Relaxed structures: AgCuHgI4

Biaxial strain was applied to AgCuHgI4 in the (001) plane. Positive strain is tensile. Indices refer to the conventional cell of the ordered crystal (P222). On the tetragonal axes of the simpler crystal in which Cu and Ag aren't told apart, (001) is of the type {100}. The atoms and the rest of the lattice relaxed, so that the only stress is the imposed one.

AgCuHgI4 (P222), -2% biaxial strain in the (001) plane, relaxed in PBE (VASP):
{"group": "P222", "cell": {"a": 6.149, "b": 6.291, "c": 6.695}, "sites": [["Ag", "1g", 0, 0.5, 0.5], ["Cu", "1e", 0.5, 0.5, 0], ["Hg", "1a", 0, 0, 0], ["I", "4u", 0.2783, 0.2571, 0.7541]]}

AgCuHgI4 (P222), -1% biaxial strain in the (001) plane, relaxed in PBE (VASP):
{"group": "P222", "cell": {"a": 6.212, "b": 6.355, "c": 6.615}, "sites": [["Ag", "1g", 0, 0.5, 0.5], ["Cu", "1e", 0.5, 0.5, 0], ["Hg", "1a", 0, 0, 0], ["I", "4u", 0.2774, 0.2578, 0.7543]]}

AgCuHgI4 (P222), +1% biaxial strain in the (001) plane, relaxed in PBE (VASP):
{"group": "P222", "cell": {"a": 6.337, "b": 6.462, "c": 6.483}, "sites": [["Ag", "1g", 0, 0.5, 0.5], ["Cu", "1f", 0.5, 0, 0.5], ["Hg", "1a", 0, 0, 0], ["I", "4u", 0.2753, 0.245, 0.2595]]}

AgCuHgI4 (P222), +2% biaxial strain in the (001) plane, relaxed in PBE (VASP):
{"group": "P222", "cell": {"a": 6.383, "b": 6.4, "c": 6.548}, "sites": [["Ag", "1f", 0.5, 0, 0.5], ["Cu", "1g", 0, 0.5, 0.5], ["Hg", "1a", 0, 0, 0], ["I", "4u", 0.2447, 0.2742, 0.7397]]}

AgCuHgI4 (P222), +2% biaxial strain in the (001) plane, other dimensions held, relaxed in PBE (VASP):
{"group": "P222", "cell": {"a": 6.4, "b": 6.536, "c": 6.548}, "sites": [["Ag", "1g", 0, 0.5, 0.5], ["Cu", "1f", 0.5, 0, 0.5], ["Hg", "1a", 0, 0, 0], ["I", "4u", 0.2717, 0.2411, 0.263]]}
